Relaxed structures: Ni2AlIn

Shear strain was applied to Ni2AlIn between [010] and [100]. The strain is the decrease of the right angle between them, in hundredths of a radian. Indices refer to the conventional cell of the ordered crystal (Pmma). On the hexagonal axes of the simpler crystal in which Al and In aren't told apart, [010] is of the type <0001> and [100] is of the type <10-10>. Only the atoms relaxed in the strained cells.

Ni2AlIn (Pmma), relaxed in r2SCAN:
{"group": "Pmma", "cell": {"a": 8.738, "b": 4.154, "c": 10.197}, "sites": [["Al", "2e", 0.25, 0, 0.379], ["Al", "4j", 0.0903, 0.5, 0.612], ["In", "2e", 0.25, 0, 0.8715], ["In", "4j", 0.0744, 0.5, 0.136], ["Ni", "2a", 0, 0, 0], ["Ni", "2c", 0, 0, 0.5], ["Ni", "2e", 0.25, 0, 0.1377], ["Ni", "2e", 0.25, 0, 0.6141], ["Ni", "4i", 0.0006, 0, 0.2648]]}

Ni2AlIn (Pmma), relaxed in PBEsol:
{"group": "Pmma", "cell": {"a": 8.712, "b": 4.141, "c": 10.163}, "sites": [["Al", "2e", 0.25, 0, 0.3786], ["Al", "4j", 0.0898, 0.5, 0.6129], ["In", "2e", 0.25, 0, 0.8717], ["In", "4j", 0.075, 0.5, 0.1353], ["Ni", "2a", 0, 0, 0], ["Ni", "2c", 0, 0, 0.5], ["Ni", "2e", 0.25, 0, 0.1368], ["Ni", "2e", 0.25, 0, 0.6146], ["Ni", "4i", 0.0005, 0, 0.2642]]}

Ni2AlIn (Pmma), relaxed in HSE06:
{"group": "Pmma", "cell": {"a": 8.761, "b": 4.134, "c": 10.226}, "sites": [["Al", "2e", 0.25, 0, 0.3788], ["Al", "4j", 0.0903, 0.5, 0.6122], ["In", "2e", 0.25, 0, 0.8713], ["In", "4j", 0.0747, 0.5, 0.1358], ["Ni", "2a", 0, 0, 0], ["Ni", "2c", 0, 0, 0.5], ["Ni", "2e", 0.25, 0, 0.1383], ["Ni", "2e", 0.25, 0, 0.6132], ["Ni", "4i", 0.0004, 0, 0.265]]}

Ni2AlIn (Pmma), +1.2% shear strain between [010] and [100], relaxed in r2SCAN:
{"group": "P2/c", "cell": {"a": 4.155, "b": 10.197, "c": 8.739, "beta": 90.69}, "sites": [["Al", "2e", 0, 0.379, 0.25], ["Al", "4g", 0.5, 0.388, 0.9097], ["In", "2e", 0, 0.1285, 0.75], ["In", "4g", 0.4997, 0.136, 0.0744], ["Ni", "2a", 0, 0, 0], ["Ni", "2c", 0, 0.5, 0], ["Ni", "2e", 0, 0.1377, 0.25], ["Ni", "2e", 0, 0.3859, 0.75], ["Ni", "4g", 0.0009, 0.2648, 0.4994]]}

Ni2AlIn (Pmma), +1.2% shear strain between [010] and [100], relaxed in PBEsol:
{"group": "P2/c", "cell": {"a": 4.141, "b": 10.163, "c": 8.713, "beta": 90.69}, "sites": [["Al", "2e", 0, 0.3786, 0.25], ["Al", "4g", 0.4999, 0.3871, 0.9102], ["In", "2e", 0, 0.1283, 0.75], ["In", "4g", 0.4997, 0.1354, 0.075], ["Ni", "2a", 0, 0, 0], ["Ni", "2c", 0, 0.5, 0], ["Ni", "2e", 0, 0.1368, 0.25], ["Ni", "2e", 0, 0.3854, 0.75], ["Ni", "4g", 0.001, 0.2642, 0.4995]]}

Ni2AlIn (Pmma), +1.2% shear strain between [010] and [100], relaxed in HSE06:
{"group": "P2/c", "cell": {"a": 4.134, "b": 10.227, "c": 8.76, "beta": 90.69}, "sites": [["Al", "2e", 0, 0.3788, 0.25], ["Al", "4g", 0.4999, 0.3878, 0.9098], ["In", "2e", 0, 0.1287, 0.75], ["In", "4g", 0.4997, 0.1358, 0.0747], ["Ni", "2a", 0, 0, 0], ["Ni", "2c", 0, 0.5, 0], ["Ni", "2e", 0, 0.1383, 0.25], ["Ni", "2e", 0, 0.3868, 0.75], ["Ni", "4g", 0.001, 0.265, 0.4996]]}

Ni2AlIn (Pmma), +2.4% shear strain between [010] and [100], relaxed in r2SCAN:
{"group": "P2/c", "cell": {"a": 4.155, "b": 10.197, "c": 8.739, "beta": 91.38}, "sites": [["Al", "2e", 0, 0.379, 0.25], ["Al", "4g", 0.4999, 0.388, 0.9098], ["In", "2e", 0, 0.1285, 0.75], ["In", "4g", 0.4994, 0.136, 0.0744], ["Ni", "2a", 0, 0, 0], ["Ni", "2c", 0, 0.5, 0], ["Ni", "2e", 0, 0.1377, 0.25], ["Ni", "2e", 0, 0.3859, 0.75], ["Ni", "4g", 0.0019, 0.2648, 0.4994]]}

Ni2AlIn (Pmma), +2.4% shear strain between [010] and [100], relaxed in PBEsol:
{"group": "P2/c", "cell": {"a": 4.141, "b": 10.163, "c": 8.713, "beta": 91.38}, "sites": [["Al", "2e", 0, 0.3786, 0.25], ["Al", "4g", 0.4998, 0.387, 0.9103], ["In", "2e", 0, 0.1283, 0.75], ["In", "4g", 0.4994, 0.1354, 0.075], ["Ni", "2a", 0, 0, 0], ["Ni", "2c", 0, 0.5, 0], ["Ni", "2e", 0, 0.1368, 0.25], ["Ni", "2e", 0, 0.3854, 0.75], ["Ni", "4g", 0.0019, 0.2642, 0.4995]]}

Ni2AlIn (Pmma), +2.4% shear strain between [010] and [100], relaxed in HSE06:
{"group": "P2/c", "cell": {"a": 4.134, "b": 10.227, "c": 8.761, "beta": 91.38}, "sites": [["Al", "2e", 0, 0.3788, 0.25], ["Al", "4g", 0.4999, 0.3878, 0.9099], ["In", "2e", 0, 0.1287, 0.75], ["In", "4g", 0.4994, 0.1358, 0.0746], ["Ni", "2a", 0, 0, 0], ["Ni", "2c", 0, 0.5, 0], ["Ni", "2e", 0, 0.1383, 0.25], ["Ni", "2e", 0, 0.3867, 0.75], ["Ni", "4g", 0.0019, 0.265, 0.4996]]}

Ni2AlIn (Pmma), +3.6% shear strain between [010] and [100], relaxed in r2SCAN:
{"group": "P2/c", "cell": {"a": 4.155, "b": 10.197, "c": 8.74, "beta": 92.06}, "sites": [["Al", "2e", 0, 0.379, 0.25], ["Al", "4g", 0.4998, 0.388, 0.9099], ["In", "2e", 0, 0.1285, 0.75], ["In", "4g", 0.4991, 0.1361, 0.0743], ["Ni", "2a", 0, 0, 0], ["Ni", "2c", 0, 0.5, 0], ["Ni", "2e", 0, 0.1377, 0.25], ["Ni", "2e", 0, 0.3859, 0.75], ["Ni", "4g", 0.0028, 0.2648, 0.4994]]}

Ni2AlIn (Pmma), +3.6% shear strain between [010] and [100], relaxed in PBEsol:
{"group": "P2/c", "cell": {"a": 4.142, "b": 10.163, "c": 8.714, "beta": 92.06}, "sites": [["Al", "2e", 0, 0.3785, 0.25], ["Al", "4g", 0.4997, 0.387, 0.9104], ["In", "2e", 0, 0.1283, 0.75], ["In", "4g", 0.4991, 0.1354, 0.0749], ["Ni", "2a", 0, 0, 0], ["Ni", "2c", 0, 0.5, 0], ["Ni", "2e", 0, 0.1368, 0.25], ["Ni", "2e", 0, 0.3854, 0.75], ["Ni", "4g", 0.0029, 0.2642, 0.4995]]}

Ni2AlIn (Pmma), +3.6% shear strain between [010] and [100], relaxed in HSE06:
{"group": "P2/c", "cell": {"a": 4.134, "b": 10.227, "c": 8.762, "beta": 92.06}, "sites": [["Al", "2e", 0, 0.3789, 0.25], ["Al", "4g", 0.4998, 0.3878, 0.91], ["In", "2e", 0, 0.1287, 0.75], ["In", "4g", 0.4991, 0.1359, 0.0745], ["Ni", "2a", 0, 0, 0], ["Ni", "2c", 0, 0.5, 0], ["Ni", "2e", 0, 0.1383, 0.25], ["Ni", "2e", 0, 0.3867, 0.75], ["Ni", "4g", 0.0029, 0.265, 0.4997]]}
